Relaxed structures: Hf2MoPd

In Hf2MoPd, every Pd atom was replaced by Ni or Ag. Each began in the structure of Hf2MoPd, and the atoms and the lattice relaxed within its symmetry.

Hf2MoPd (P4/mmm), relaxed in LDA (VASP):
{"group": "P4/mmm", "cell": {"a": 3.272, "c": 6.406}, "sites": [["Hf", "2g", 0, 0, 0.242], ["Mo", "1c", 0.5, 0.5, 0], ["Pd", "1d", 0.5, 0.5, 0.5]]}

Hf2MoPd (P4/mmm), relaxed in SCAN (VASP):
{"group": "P4/mmm", "cell": {"a": 3.298, "c": 6.48}, "sites": [["Hf", "2g", 0, 0, 0.2421], ["Mo", "1c", 0.5, 0.5, 0], ["Pd", "1d", 0.5, 0.5, 0.5]]}

Hf2MoPd (P4/mmm), relaxed in HSE06 (our DFT code):
{"group": "P4/mmm", "cell": {"a": 3.333, "c": 6.539}, "sites": [["Hf", "2g", 0, 0, 0.24], ["Mo", "1c", 0.5, 0.5, 0], ["Pd", "1d", 0.5, 0.5, 0.5]]}

Hf2MoNi (P4/mmm), relaxed in PBEsol (our DFT code):
{"group": "P4/mmm", "cell": {"a": 3.248, "c": 6.304}, "sites": [["Hf", "2g", 0, 0, 0.2528], ["Mo", "1c", 0.5, 0.5, 0], ["Ni", "1d", 0.5, 0.5, 0.5]]}

Hf2MoNi (P4/mmm), relaxed in LDA (VASP):
{"group": "P4/mmm", "cell": {"a": 3.219, "c": 6.223}, "sites": [["Hf", "2g", 0, 0, 0.2534], ["Mo", "1c", 0.5, 0.5, 0], ["Ni", "1d", 0.5, 0.5, 0.5]]}

Hf2MoNi (P4/mmm), relaxed in vdW-DF3-opt1 (Quantum ESPRESSO):
{"group": "P4/mmm", "cell": {"a": 3.248, "c": 6.299}, "sites": [["Hf", "2g", 0, 0, 0.2528], ["Mo", "1c", 0.5, 0.5, 0], ["Ni", "1d", 0.5, 0.5, 0.5]]}

Hf2MoNi (P4/mmm), relaxed in SCAN (VASP):
{"group": "P4/mmm", "cell": {"a": 3.247, "c": 6.289}, "sites": [["Hf", "2g", 0, 0, 0.2529], ["Mo", "1c", 0.5, 0.5, 0], ["Ni", "1d", 0.5, 0.5, 0.5]]}

Hf2MoNi (P4/mmm), relaxed in HSE06 (our DFT code):
{"group": "P4/mmm", "cell": {"a": 3.28, "c": 6.382}, "sites": [["Hf", "2g", 0, 0, 0.2495], ["Mo", "1c", 0.5, 0.5, 0], ["Ni", "1d", 0.5, 0.5, 0.5]]}

Hf2MoAg (P4/mmm), relaxed in r2SCAN (our DFT code):
{"group": "P4/mmm", "cell": {"a": 3.373, "c": 6.655}, "sites": [["Ag", "1d", 0.5, 0.5, 0.5], ["Hf", "2g", 0, 0, 0.2306], ["Mo", "1c", 0.5, 0.5, 0]]}

Hf2MoAg (P4/mmm), relaxed in LDA (VASP):
{"group": "P4/mmm", "cell": {"a": 3.319, "c": 6.485}, "sites": [["Ag", "1d", 0.5, 0.5, 0.5], ["Hf", "2g", 0, 0, 0.2325], ["Mo", "1c", 0.5, 0.5, 0]]}

Hf2MoAg (P4/mmm), relaxed in vdW-DF3-opt1 (Quantum ESPRESSO):
{"group": "P4/mmm", "cell": {"a": 3.347, "c": 6.588}, "sites": [["Ag", "1d", 0.5, 0.5, 0.5], ["Hf", "2g", 0, 0, 0.2311], ["Mo", "1c", 0.5, 0.5, 0]]}

Hf2MoAg (P4/mmm), relaxed in SCAN (VASP):
{"group": "P4/mmm", "cell": {"a": 3.351, "c": 6.564}, "sites": [["Ag", "1d", 0.5, 0.5, 0.5], ["Hf", "2g", 0, 0, 0.2313], ["Mo", "1c", 0.5, 0.5, 0]]}

Hf2MoAg (P4/mmm), relaxed in HSE06 (our DFT code):
{"group": "P4/mmm", "cell": {"a": 3.361, "c": 6.822}, "sites": [["Ag", "1d", 0.5, 0.5, 0.5], ["Hf", "2g", 0, 0, 0.2238], ["Mo", "1c", 0.5, 0.5, 0]]}

Hf2MoNi (P4/mmm), held on the lattice of Hf2MoPd, relaxed in r2SCAN (our DFT code):
{"group": "P4/mmm", "cell": {"a": 3.323, "c": 6.543}, "sites": [["Hf", "2g", 0, 0, 0.2497], ["Mo", "1c", 0.5, 0.5, 0], ["Ni", "1d", 0.5, 0.5, 0.5]]}

Hf2MoNi (P4/mmm), held on the lattice of Hf2MoPd, relaxed in PBEsol (our DFT code):
{"group": "P4/mmm", "cell": {"a": 3.3, "c": 6.481}, "sites": [["Hf", "2g", 0, 0, 0.2504], ["Mo", "1c", 0.5, 0.5, 0], ["Ni", "1d", 0.5, 0.5, 0.5]]}

Hf2MoNi (P4/mmm), held on the lattice of Hf2MoPd, relaxed in LDA (VASP):
{"group": "P4/mmm", "cell": {"a": 3.272, "c": 6.407}, "sites": [["Hf", "2g", 0, 0, 0.251], ["Mo", "1c", 0.5, 0.5, 0], ["Ni", "1d", 0.5, 0.5, 0.5]]}

Hf2MoNi (P4/mmm), held on the lattice of Hf2MoPd, relaxed in vdW-DF3-opt1 (Quantum ESPRESSO):
{"group": "P4/mmm", "cell": {"a": 3.301, "c": 6.481}, "sites": [["Hf", "2g", 0, 0, 0.2503], ["Mo", "1c", 0.5, 0.5, 0], ["Ni", "1d", 0.5, 0.5, 0.5]]}

Hf2MoNi (P4/mmm), held on the lattice of Hf2MoPd, relaxed in SCAN (VASP):
{"group": "P4/mmm", "cell": {"a": 3.298, "c": 6.48}, "sites": [["Hf", "2g", 0, 0, 0.2502], ["Mo", "1c", 0.5, 0.5, 0], ["Ni", "1d", 0.5, 0.5, 0.5]]}

Hf2MoNi (P4/mmm), held on the lattice of Hf2MoPd, relaxed in HSE06 (our DFT code):
{"group": "P4/mmm", "cell": {"a": 3.333, "c": 6.539}, "sites": [["Hf", "2g", 0, 0, 0.2471], ["Mo", "1c", 0.5, 0.5, 0], ["Ni", "1d", 0.5, 0.5, 0.5]]}
